Relaxed structures: La2PbS4

Biaxial strain was applied to La2PbS4 in the (110) plane. Positive strain is tensile. The atoms and the rest of the lattice relaxed, so that the only stress is the imposed one.

La2PbS4 (I-42d), -0.8% biaxial strain in the (110) plane, relaxed in PBEsol (VASP):
{"group": "Fdd2", "cell": {"a": 12.184, "b": 12.384, "c": 8.575}, "sites": [["La", "16b", 0.0578, 0.1933, 0.1249], ["Pb", "8a", 0, 0, 0.4993], ["S", "16b", 0.0464, 0.1231, 0.8055], ["S", "16b", 0.1238, 0.4523, 0.6949]]}

La2PbS4 (I-42d), -1.6% biaxial strain in the (110) plane, relaxed in PBEsol (VASP):
{"group": "Fdd2", "cell": {"a": 12.086, "b": 12.498, "c": 8.506}, "sites": [["La", "16b", 0.0579, 0.1943, 0.1248], ["Pb", "8a", 0, 0, 0.4985], ["S", "16b", 0.0457, 0.1225, 0.8054], ["S", "16b", 0.1239, 0.4516, 0.6954]]}

La2PbS4 (I-42d), -2.4% biaxial strain in the (110) plane, relaxed in PBEsol (VASP):
{"group": "Fdd2", "cell": {"a": 11.988, "b": 12.629, "c": 8.437}, "sites": [["La", "16b", 0.0579, 0.1957, 0.1247], ["Pb", "8a", 0, 0, 0.4977], ["S", "16b", 0.0448, 0.122, 0.8056], ["S", "16b", 0.1239, 0.4503, 0.6959]]}

La2PbS4 (I-42d), -2.4% biaxial strain in the (110) plane, other dimensions held, relaxed in PBEsol (VASP):
{"group": "Fdd2", "cell": {"a": 11.988, "b": 12.283, "c": 8.437}, "sites": [["La", "16b", 0.058, 0.1931, 0.125], ["Pb", "8a", 0, 0, 0.4996], ["S", "16b", 0.0454, 0.1226, 0.8038], ["S", "16b", 0.1237, 0.4533, 0.6965]]}
